Relaxed structures: Ta2W3

In Ta2W3, a fraction x of the W atoms was replaced by Nb. Every composition used one cell of 10 atoms with 6 of these sites, and the atoms and the lattice relaxed.

Ta2W3 (Fmmm), relaxed in r2SCAN:
{"group": "Fmmm", "cell": {"a": 4.537, "b": 4.537, "c": 16.13}, "sites": [["Ta", "8i", 0, 0, 0.4004], ["W", "4a", 0, 0, 0], ["W", "8i", 0, 0, 0.2031]]}

Ta2W3 (Fmmm), relaxed in PBEsol:
{"group": "Fmmm", "cell": {"a": 4.513, "b": 4.514, "c": 16.031}, "sites": [["Ta", "8i", 0, 0, 0.4003], ["W", "4a", 0, 0, 0], ["W", "8i", 0, 0, 0.2027]]}

Ta2W3 (Fmmm), relaxed in HSE06:
{"group": "Fmmm", "cell": {"a": 4.527, "b": 4.531, "c": 16.138}, "sites": [["Ta", "8i", 0, 0, 0.4005], ["W", "4a", 0, 0, 0], ["W", "8i", 0, 0, 0.2034]]}

Ta4NbW5 (Cmmm), relaxed in PBEsol:
{"group": "Cmmm", "cell": {"a": 4.527, "b": 16.11, "c": 4.523}, "sites": [["Nb", "2a", 0, 0, 0], ["Ta", "4i", 0, 0.3989, 0], ["Ta", "4j", 0, 0.1007, 0.5], ["W", "2c", 0, 0.5, 0.5], ["W", "4i", 0, 0.2028, 0], ["W", "4j", 0, 0.2971, 0.5]]}

Ta4NbW5 (Cmmm), relaxed in HSE06:
{"group": "Cmmm", "cell": {"a": 4.538, "b": 16.233, "c": 4.541}, "sites": [["Nb", "2a", 0, 0, 0], ["Ta", "4i", 0, 0.3989, 0], ["Ta", "4j", 0, 0.1007, 0.5], ["W", "2c", 0, 0.5, 0.5], ["W", "4i", 0, 0.2034, 0], ["W", "4j", 0, 0.2964, 0.5]]}

Ta4Nb3W3 (Amm2), relaxed in PBEsol:
{"group": "Amm2", "cell": {"a": 4.565, "b": 4.559, "c": 16.262}, "sites": [["Nb", "2a", 0, 0, 0.2029], ["Nb", "2a", 0, 0, 0.9996], ["Nb", "2b", 0.5, 0, 0.5], ["Ta", "2a", 0, 0, 0.3969], ["Ta", "2a", 0, 0, 0.6019], ["Ta", "2b", 0.5, 0, 0.102], ["Ta", "2b", 0.5, 0, 0.8971], ["W", "2a", 0, 0, 0.7983], ["W", "2b", 0.5, 0, 0.2981], ["W", "2b", 0.5, 0, 0.7032]]}

Ta4Nb3W3 (Amm2), relaxed in HSE06:
{"group": "Amm2", "cell": {"a": 4.579, "b": 4.58, "c": 16.389}, "sites": [["Nb", "2a", 0, 0, 0.0003], ["Nb", "2a", 0, 0, 0.7964], ["Nb", "2b", 0.5, 0, 0.5], ["Ta", "2a", 0, 0, 0.3978], ["Ta", "2a", 0, 0, 0.6038], ["Ta", "2b", 0.5, 0, 0.1034], ["Ta", "2b", 0.5, 0, 0.8976], ["W", "2a", 0, 0, 0.2022], ["W", "2b", 0.5, 0, 0.296], ["W", "2b", 0.5, 0, 0.7024]]}

Ta4Nb5W (Amm2), relaxed in PBEsol:
{"group": "Amm2", "cell": {"a": 4.615, "b": 4.62, "c": 16.271}, "sites": [["Nb", "2a", 0, 0, 0.0002], ["Nb", "2a", 0, 0, 0.7975], ["Nb", "2b", 0.5, 0, 0.2975], ["Nb", "2b", 0.5, 0, 0.4998], ["Nb", "2b", 0.5, 0, 0.7009], ["Ta", "2a", 0, 0, 0.3998], ["Ta", "2a", 0, 0, 0.6019], ["Ta", "2b", 0.5, 0, 0.1019], ["Ta", "2b", 0.5, 0, 0.9003], ["W", "2a", 0, 0, 0.2001]]}

Ta4Nb5W (Amm2), relaxed in HSE06:
{"group": "Amm2", "cell": {"a": 4.655, "b": 4.635, "c": 16.413}, "sites": [["Nb", "2a", 0, 0, 0.2033], ["Nb", "2a", 0, 0, 0.9999], ["Nb", "2b", 0.5, 0, 0.2987], ["Nb", "2b", 0.5, 0, 0.5], ["Nb", "2b", 0.5, 0, 0.7034], ["Ta", "2a", 0, 0, 0.3977], ["Ta", "2a", 0, 0, 0.6], ["Ta", "2b", 0.5, 0, 0.0997], ["Ta", "2b", 0.5, 0, 0.8977], ["W", "2a", 0, 0, 0.7995]]}

Ta2Nb3 (Fmmm), relaxed in r2SCAN:
{"group": "Fmmm", "cell": {"a": 4.669, "b": 4.681, "c": 16.512}, "sites": [["Nb", "4a", 0, 0, 0], ["Nb", "8i", 0, 0, 0.2008], ["Ta", "8i", 0, 0, 0.4002]]}

Ta2Nb3 (Fmmm), relaxed in PBEsol:
{"group": "Fmmm", "cell": {"a": 4.64, "b": 4.642, "c": 16.324}, "sites": [["Nb", "4a", 0, 0, 0], ["Nb", "8i", 0, 0, 0.2008], ["Ta", "8i", 0, 0, 0.4002]]}

Ta2Nb3 (Fmmm), relaxed in HSE06:
{"group": "Fmmm", "cell": {"a": 4.661, "b": 4.668, "c": 16.513}, "sites": [["Nb", "4a", 0, 0, 0], ["Nb", "8i", 0, 0, 0.2012], ["Ta", "8i", 0, 0, 0.4001]]}
